Relaxed structures: Sn5ZnO6

A uniaxial stress strained Sn5ZnO6 along [010]. Positive strain is tensile. Indices refer to the conventional cell of the ordered crystal (Pmm2). The atoms and the rest of the lattice relaxed, so that the only stress is the imposed one.

Sn5ZnO6 (Pmm2), relaxed in r2SCAN+D3(BJ) (VASP):
{"group": "Pmm2", "cell": {"a": 3.795, "b": 11.427, "c": 4.738}, "sites": [["O", "1a", 0, 0, 0.9884], ["O", "1d", 0.5, 0.5, 0.9892], ["O", "2g", 0, 0.3332, 0.9918], ["O", "2h", 0.5, 0.1696, 0.9921], ["Sn", "1b", 0, 0.5, 0.2332], ["Sn", "2g", 0, 0.168, 0.2287], ["Sn", "2h", 0.5, 0.333, 0.747], ["Zn", "1c", 0.5, 0, 0.87]]}

Sn5ZnO6 (Pmm2), relaxed in PBE+D3(BJ) (GPAW):
{"group": "Pmm2", "cell": {"a": 3.812, "b": 11.56, "c": 4.709}, "sites": [["O", "1a", 0, 0, 0.0007], ["O", "1d", 0.5, 0.5, 0.986], ["O", "2g", 0, 0.3339, 0.9895], ["O", "2h", 0.5, 0.1696, 0.9893], ["Sn", "1b", 0, 0.5, 0.2334], ["Sn", "2g", 0, 0.1701, 0.2326], ["Sn", "2h", 0.5, 0.3335, 0.7411], ["Zn", "1c", 0.5, 0, 0.8749]]}

Sn5ZnO6 (Pmm2), -2% uniaxial strain along [010], relaxed in r2SCAN+D3(BJ) (VASP):
{"group": "Pmm2", "cell": {"a": 3.859, "b": 11.199, "c": 4.752}, "sites": [["O", "1a", 0, 0, 0.9766], ["O", "1d", 0.5, 0.5, 0.9965], ["O", "2g", 0, 0.3332, 0.9858], ["O", "2h", 0.5, 0.17, 0.0004], ["Sn", "1b", 0, 0.5, 0.2336], ["Sn", "2g", 0, 0.1675, 0.2281], ["Sn", "2h", 0.5, 0.333, 0.7479], ["Zn", "1c", 0.5, 0, 0.8688]]}

Sn5ZnO6 (Pmm2), -2% uniaxial strain along [010], relaxed in PBE+D3(BJ) (GPAW):
{"group": "Pmm2", "cell": {"a": 3.879, "b": 11.329, "c": 4.716}, "sites": [["O", "1a", 0, 0, 0.9843], ["O", "1d", 0.5, 0.5, 0.9947], ["O", "2g", 0, 0.3337, 0.9843], ["O", "2h", 0.5, 0.17, 0.9984], ["Sn", "1b", 0, 0.5, 0.2351], ["Sn", "2g", 0, 0.1691, 0.2319], ["Sn", "2h", 0.5, 0.3335, 0.7429], ["Zn", "1c", 0.5, 0, 0.8706]]}

Sn5ZnO6 (Pmm2), -1% uniaxial strain along [010], relaxed in r2SCAN+D3(BJ) (VASP):
{"group": "Pmm2", "cell": {"a": 3.827, "b": 11.313, "c": 4.745}, "sites": [["O", "1a", 0, 0, 0.9822], ["O", "1d", 0.5, 0.5, 0.993], ["O", "2g", 0, 0.3332, 0.9889], ["O", "2h", 0.5, 0.1698, 0.9962], ["Sn", "1b", 0, 0.5, 0.2336], ["Sn", "2g", 0, 0.1677, 0.2284], ["Sn", "2h", 0.5, 0.333, 0.7475], ["Zn", "1c", 0.5, 0, 0.8692]]}

Sn5ZnO6 (Pmm2), -1% uniaxial strain along [010], relaxed in PBE+D3(BJ) (GPAW):
{"group": "Pmm2", "cell": {"a": 3.846, "b": 11.444, "c": 4.711}, "sites": [["O", "1a", 0, 0, 0.9922], ["O", "1d", 0.5, 0.5, 0.9905], ["O", "2g", 0, 0.3338, 0.987], ["O", "2h", 0.5, 0.1698, 0.9938], ["Sn", "1b", 0, 0.5, 0.2344], ["Sn", "2g", 0, 0.1696, 0.2323], ["Sn", "2h", 0.5, 0.3335, 0.7421], ["Zn", "1c", 0.5, 0, 0.8725]]}

Sn5ZnO6 (Pmm2), +1% uniaxial strain along [010], relaxed in r2SCAN+D3(BJ) (VASP):
{"group": "Pmm2", "cell": {"a": 3.763, "b": 11.542, "c": 4.735}, "sites": [["O", "1a", 0, 0, 0.9942], ["O", "1d", 0.5, 0.5, 0.9856], ["O", "2g", 0, 0.3333, 0.9948], ["O", "2h", 0.5, 0.1694, 0.9881], ["Sn", "1b", 0, 0.5, 0.2328], ["Sn", "2g", 0, 0.1683, 0.2287], ["Sn", "2h", 0.5, 0.333, 0.7467], ["Zn", "1c", 0.5, 0, 0.8708]]}

Sn5ZnO6 (Pmm2), +1% uniaxial strain along [010], relaxed in PBE+D3(BJ) (GPAW):
{"group": "Pmm2", "cell": {"a": 3.779, "b": 11.675, "c": 4.708}, "sites": [["O", "1a", 0, 0, 0.0096], ["O", "1d", 0.5, 0.5, 0.9815], ["O", "2g", 0, 0.334, 0.9918], ["O", "2h", 0.5, 0.1694, 0.9848], ["Sn", "1b", 0, 0.5, 0.232], ["Sn", "2g", 0, 0.1707, 0.2328], ["Sn", "2h", 0.5, 0.3335, 0.7401], ["Zn", "1c", 0.5, 0, 0.8777]]}

Sn5ZnO6 (Pmm2), +2% uniaxial strain along [010], relaxed in r2SCAN+D3(BJ) (VASP):
{"group": "Pmm2", "cell": {"a": 3.732, "b": 11.656, "c": 4.735}, "sites": [["O", "1a", 0, 0, 0.0008], ["O", "1d", 0.5, 0.5, 0.9818], ["O", "2g", 0, 0.3333, 0.9974], ["O", "2h", 0.5, 0.1692, 0.9841], ["Sn", "1b", 0, 0.5, 0.2319], ["Sn", "2g", 0, 0.1686, 0.2288], ["Sn", "2h", 0.5, 0.3329, 0.7464], ["Zn", "1c", 0.5, 0, 0.8723]]}

Sn5ZnO6 (Pmm2), +2% uniaxial strain along [010], relaxed in PBE+D3(BJ) (GPAW):
{"group": "Pmm2", "cell": {"a": 3.746, "b": 11.791, "c": 4.709}, "sites": [["O", "1a", 0, 0, 0.0187], ["O", "1d", 0.5, 0.5, 0.9768], ["O", "2g", 0, 0.3341, 0.994], ["O", "2h", 0.5, 0.1691, 0.9805], ["Sn", "1b", 0, 0.5, 0.2304], ["Sn", "2g", 0, 0.1713, 0.2329], ["Sn", "2h", 0.5, 0.3334, 0.7392], ["Zn", "1c", 0.5, 0, 0.8809]]}

Sn5ZnO6 (Pmm2), +2% uniaxial strain along [010], other dimensions held, relaxed in r2SCAN+D3(BJ) (VASP):
{"group": "Pmm2", "cell": {"a": 3.795, "b": 11.656, "c": 4.739}, "sites": [["O", "1a", 0, 0, 0.9999], ["O", "1d", 0.5, 0.5, 0.9835], ["O", "2g", 0, 0.3335, 0.9923], ["O", "2h", 0.5, 0.1694, 0.9872], ["Sn", "1b", 0, 0.5, 0.2281], ["Sn", "2g", 0, 0.1696, 0.2268], ["Sn", "2h", 0.5, 0.333, 0.7467], ["Zn", "1c", 0.5, 0, 0.8827]]}

Sn5ZnO6 (Pmm2), +2% uniaxial strain along [010], other dimensions held, relaxed in PBE+D3(BJ) (GPAW):
{"group": "Pmm2", "cell": {"a": 3.812, "b": 11.791, "c": 4.709}, "sites": [["O", "1a", 0, 0, 0.0158], ["O", "1d", 0.5, 0.5, 0.9793], ["O", "2g", 0, 0.3344, 0.989], ["O", "2h", 0.5, 0.1693, 0.9841], ["Sn", "1b", 0, 0.5, 0.2272], ["Sn", "2g", 0, 0.1721, 0.2308], ["Sn", "2h", 0.5, 0.3335, 0.7398], ["Zn", "1c", 0.5, 0, 0.8902]]}
